Relaxed structures: K3AuO

In K3AuO, every Au atom was replaced by Br or I. Each began in the structure of K3AuO, and the atoms and the lattice relaxed within its symmetry.

K3AuO (Pm-3m), relaxed in PBEsol (VASP):
{"group": "Pm-3m", "cell": {"a": 5.205}, "sites": [["Au", "1a", 0, 0, 0], ["K", "3c", 0, 0.5, 0.5], ["O", "1b", 0.5, 0.5, 0.5]]}

K3AuO (Pm-3m), relaxed in PBE (Quantum ESPRESSO):
{"group": "Pm-3m", "cell": {"a": 5.312}, "sites": [["Au", "1a", 0, 0, 0], ["K", "3c", 0, 0.5, 0.5], ["O", "1b", 0.5, 0.5, 0.5]]}

K3BrO (Pm-3m), relaxed in PBEsol (VASP):
{"group": "Pm-3m", "cell": {"a": 5.175}, "sites": [["Br", "1a", 0, 0, 0], ["K", "3c", 0, 0.5, 0.5], ["O", "1b", 0.5, 0.5, 0.5]]}

K3BrO (Pm-3m), relaxed in PBE (Quantum ESPRESSO):
{"group": "Pm-3m", "cell": {"a": 5.27}, "sites": [["Br", "1a", 0, 0, 0], ["K", "3c", 0, 0.5, 0.5], ["O", "1b", 0.5, 0.5, 0.5]]}

K3IO (Pm-3m), relaxed in PBE (Quantum ESPRESSO):
{"group": "Pm-3m", "cell": {"a": 5.374}, "sites": [["I", "1a", 0, 0, 0], ["K", "3c", 0, 0.5, 0.5], ["O", "1b", 0.5, 0.5, 0.5]]}

K3BrO (Pm-3m), held on the lattice of K3AuO, relaxed in PBEsol (VASP):
{"group": "Pm-3m", "cell": {"a": 5.205}, "sites": [["Br", "1a", 0, 0, 0], ["K", "3c", 0, 0.5, 0.5], ["O", "1b", 0.5, 0.5, 0.5]]}

K3BrO (Pm-3m), held on the lattice of K3AuO, relaxed in PBE (Quantum ESPRESSO):
{"group": "Pm-3m", "cell": {"a": 5.312}, "sites": [["Br", "1a", 0, 0, 0], ["K", "3c", 0, 0.5, 0.5], ["O", "1b", 0.5, 0.5, 0.5]]}
